Computed properties of MnP2 (P6/mmm)

This crystal was modelled from MnB2 (P6/mmm) by replacing B by P.

How was it computed?
Structure relaxed by r2SCAN in our DFT code. Also run on that structure: optB86b-vdW+SOC (VASP). Relaxed separately: the hybrid HSE06 (our DFT code) and PBEsol (our DFT code).

Computing times, on virtual CPUs of a shared AMD EPYC server
Method | k-points | One run
r2SCAN (our DFT code) | 13×13×6 | 39 s on 1 CPU
r2SCAN (GPAW) | 13×13×6 | not given
PBEsol (our DFT code) | 13×13×6 | 24 s on 1 CPU
optB86b-vdW+SOC (VASP) | 13×13×6 | not given
MN15-L (VASP) | 13×13×6 | not given
r2SCAN+rVV10 (our DFT code) | 13×13×6 | 27 s on 1 CPU
HSE06 (our DFT code) | 11×11×5 | 22 s on 8 CPUs
RPA@PBEsol (VASP) | n/a | not given
PBEsol+DMFT (w2dynamics) | 22×16×16 | not given
One run is the wall time to compute the 6-atom cell from scratch, at fixed geometry with those k-points, plus any analysis of its bands, orbitals and charges, which differs between methods. The RPA's time for a cell covers about twenty starts of its program, on the primitive cell and several k-meshes, which count as one run. DMFT's k-points and times are for primitive cells, which can have fewer atoms, and one run covers its bands and all the iterations of its loop.

The cell's proportions changed by 65% as it relaxed. A machine-learned potential finds that this structure, once disturbed, distorts and gains at least 524 meV per atom. r2SCAN tends to overstate a metal's moments. The formation energy's elemental references include antiferromagnetic fcc Mn and orthorhombic P. HSE06 tends to make a metal's bands too wide and its moments too large, so a GGA is often nearer to measurement. The density of states is a broadened average over interpolated bands, and can be 20% or more from the value at the Fermi level itself. Bulk MnP2 was computed with one antiparallel order, which can lower its symmetry. At its relaxed geometry under PBEsol, the parallel order ends about 145 meV per magnetic atom lower, so the moment, gap and stability given are not the ground state's. That test may not hold for r2SCAN, which finds much larger moments.

Where are the atoms?
The crystal is hexagonal, P6/mmm (No. 191), with a = 4.354 Å, c = 2.720 Å. Its sites are P 2d (1/3, 2/3, 1/2); Mn 1a (0, 0, 0).

What does the calculation predict?
Property | Method and value
Formation energy (eV/atom) | r2SCAN gives 0.388, HSE06 gives 0.368, PBEsol gives 0.366
Volume per atom (Å³) | r2SCAN gives 14.88, HSE06 gives 15.13, PBEsol gives 12.85
Density of states within 0.4 eV of E_F (states/eV per atom) | r2SCAN gives 0.58, HSE06 gives 0.42, PBEsol gives 0.84, optB86b-vdW+SOC gives 0.84

It has no band gap in r2SCAN, and the states at the Fermi level are mainly P p and Mn d. It has none in HSE06 either. Dynamical mean-field theory (PBEsol+DMFT in w2dynamics; U = 6 eV and J = 0.76 eV on Mn d; a static U of 2 eV on P p) describes the paramagnet at 600 K. Such results depend on U and J, and some true Mott insulators stay metals. The paramagnet is a bad metal, in which d electrons of Mn scatter too strongly to form quasiparticles, so it has no mass enhancement. It has unscreened d moments of up to 3.6 μB.

What is known of its stability?
At 0 K, r2SCAN finds it unstable in this magnetic order. In r2SCAN it is unstable against its elements. The RPA's numerical error is about 5 meV per atom in a crystal with a clear gap and 15 in one without (40 in a magnetic metal), or at times three times that, so it doesn't resolve smaller differences. Its formation energies count from magnetic elements whose own energies can be 0.1 to 0.2 eV per atom off. In RPA@PBEsol (VASP), at the r2SCAN geometry and so with some strain energy, this crystal's formation energy from the elements is 0.389 eV/atom.